Relaxed structures: MgZn3S2Se2

A uniaxial stress strained MgZn3S2Se2 along [1-100]. Positive strain is tensile. Indices refer to the conventional cell of the ordered crystal (P3m1). The atoms and the rest of the lattice relaxed, so that the only stress is the imposed one.

MgZn3S2Se2 (P3m1), relaxed in rSCAN (VASP):
{"group": "P3m1", "cell": {"a": 3.941, "c": 13.007}, "sites": [["Mg", "1a", 0, 0, 0.7389], ["S", "1a", 0, 0, 0.5506], ["S", "1c", "2/3", "1/3", 0.3146], ["Se", "1a", 0, 0, 0.0709], ["Se", "1c", "2/3", "1/3", 0.8165], ["Zn", "1a", 0, 0, 0.2601], ["Zn", "1c", "2/3", "1/3", 0.0043], ["Zn", "1c", "2/3", "1/3", 0.4941]]}

MgZn3S2Se2 (P3m1), +1% uniaxial strain along [1-100], relaxed in PBEsol (VASP):
{"group": "Cm", "cell": {"a": 6.865, "b": 3.908, "c": 12.942, "beta": 90.01}, "sites": [["Mg", "2a", 0.4999, 0.5, 0.7384], ["S", "2a", 0.0018, 0, 0.549], ["S", "2a", 0.3315, 0, 0.3139], ["Se", "2a", 0.0022, 0, 0.0712], ["Se", "2a", 0.331, 0, 0.8178], ["Zn", "2a", 0.3336, 0, 0.0056], ["Zn", "2a", 0.3337, 0, 0.4939], ["Zn", "2a", 0.4996, 0.5, 0.2603]]}

MgZn3S2Se2 (P3m1), +2% uniaxial strain along [1-100], relaxed in PBEsol (VASP):
{"group": "Cm", "cell": {"a": 6.933, "b": 3.894, "c": 12.912, "beta": 90.01}, "sites": [["Mg", "2a", 0.4997, 0.5, 0.7386], ["S", "2a", 0.0036, 0, 0.5488], ["S", "2a", 0.3297, 0, 0.3138], ["Se", "2a", 0.0043, 0, 0.0709], ["Se", "2a", 0.3287, 0, 0.8175], ["Zn", "2a", 0.334, 0, 0.0058], ["Zn", "2a", 0.3342, 0, 0.4941], ["Zn", "2a", 0.4991, 0.5, 0.2606]]}

MgZn3S2Se2 (P3m1), +3% uniaxial strain along [1-100], relaxed in PBEsol (VASP):
{"group": "Cm", "cell": {"a": 7.001, "b": 3.88, "c": 12.883, "beta": 90.01}, "sites": [["Mg", "2a", 0.4995, 0.5, 0.7389], ["S", "2a", 0.0052, 0, 0.5486], ["S", "2a", 0.328, 0, 0.3136], ["Se", "2a", 0.0063, 0, 0.0707], ["Se", "2a", 0.3266, 0, 0.8171], ["Zn", "2a", 0.3345, 0, 0.006], ["Zn", "2a", 0.3348, 0, 0.4943], ["Zn", "2a", 0.4984, 0.5, 0.2608]]}

MgZn3S2Se2 (P3m1), +3% uniaxial strain along [1-100], relaxed in rSCAN (VASP):
{"group": "Cm", "cell": {"a": 7.03, "b": 3.9, "c": 12.917, "beta": 90.02}, "sites": [["Mg", "2a", 0.5, 0.5, 0.7396], ["S", "2a", 0.0042, 0, 0.55], ["S", "2a", 0.3296, 0, 0.3139], ["Se", "2a", 0.005, 0, 0.0701], ["Se", "2a", 0.3274, 0, 0.8157], ["Zn", "2a", 0.0003, 0, 0.2606], ["Zn", "2a", 0.3331, 0, 0.0053], ["Zn", "2a", 0.3338, 0, 0.4949]]}

MgZn3S2Se2 (P3m1), +3% uniaxial strain along [1-100], other dimensions held, relaxed in PBEsol (VASP):
{"group": "Cm", "cell": {"a": 7.001, "b": 3.924, "c": 12.967, "beta": 90.0}, "sites": [["Mg", "2a", 0.4997, 0.5, 0.2609], ["S", "2a", 0.0037, 0, 0.4512], ["S", "2a", 0.3296, 0, 0.6863], ["Se", "2a", 0.0044, 0, 0.9294], ["Se", "2a", 0.3285, 0, 0.1828], ["Zn", "2a", 0.3341, 0, 0.994], ["Zn", "2a", 0.3346, 0, 0.5059], ["Zn", "2a", 0.4988, 0.5, 0.7394]]}
